Relaxed structures: HfZrSi4

Films of HfZrSi4 with (100) faces were cut to different thicknesses. Each has the bulk's composition, and bare surfaces. Indices refer to the conventional cell of the ordered crystal (Pmma). The in-plane lattice was held at the bulk's, and all atoms relaxed.

HfZrSi4 (Pmma), relaxed in PBE (GPAW):
{"group": "Pmma", "cell": {"a": 3.674, "b": 3.696, "c": 14.701}, "sites": [["Hf", "2f", 0.25, 0.5, 0.6045], ["Si", "2e", 0.25, 0, 0.446], ["Si", "2e", 0.25, 0, 0.7481], ["Si", "2f", 0.25, 0.5, 0.2514], ["Si", "2f", 0.25, 0.5, 0.9467], ["Zr", "2e", 0.25, 0, 0.1064]]}

The (100) surface of HfZrSi4 (Pmma), 3.7 Å film, relaxed in PBE (GPAW):
12
Lattice="3.6957 0 0 0 14.7005 0 0 0 14.8348" pbc="T T F"
Si 0 7.815 6.302
Si 1.848 0.607 6.393
Si 1.848 11.236 6.565
Zr 0 13.288 6.558
Si 0 3.82 6.837
Hf 1.848 5.864 6.79
Hf 1.848 8.837 8.045
Si 0 10.881 7.998
Zr 0 1.413 8.277
Si 1.848 3.464 8.269
Si 1.848 14.093 8.442
Si 0 6.885 8.533

The (100) surface of HfZrSi4 (Pmma), 5.5 Å film, relaxed in PBE (GPAW):
18
Lattice="3.6957 0 0 0 14.7005 0 0 0 16.6696" pbc="T T F"
Si 1.848 0.59 6.402
Si 0 7.959 6.393
Hf 1.848 5.903 6.541
Zr 0 13.212 6.517
Si 0 3.798 6.601
Si 1.848 11.084 6.61
Zr 0 1.538 8.335
Si 1.848 3.754 8.335
Si 0 6.585 8.335
Hf 1.848 8.85 8.335
Si 0 11.059 8.335
Si 1.848 13.908 8.335
Si 0 3.798 10.069
Hf 1.848 5.903 10.129
Si 1.848 11.084 10.06
Zr 0 13.212 10.152
Si 1.848 0.59 10.267
Si 0 7.959 10.277

The (100) surface of HfZrSi4 (Pmma), 7.3 Å film, relaxed in PBE (GPAW):
24
Lattice="3.6957 0 0 0 14.7005 0 0 0 18.5044" pbc="T T F"
Si 1.848 0.519 6.374
Si 0 7.878 6.38
Si 0 3.759 6.595
Hf 1.848 5.865 6.587
Si 1.848 11.053 6.602
Zr 0 13.179 6.563
Zr 0 1.512 8.248
Hf 1.848 8.826 8.247
Si 1.848 3.71 8.27
Si 0 11.018 8.269
Si 0 6.537 8.374
Si 1.848 13.895 8.364
Si 1.848 0.806 10.14
Si 0 8.164 10.131
Si 0 3.683 10.236
Si 1.848 10.99 10.234
Hf 1.848 5.874 10.257
Zr 0 13.188 10.257
Zr 0 1.521 11.942
Si 1.848 3.647 11.902
Hf 1.848 8.835 11.918
Si 0 10.942 11.91
Si 0 6.823 12.124
Si 1.848 14.182 12.131
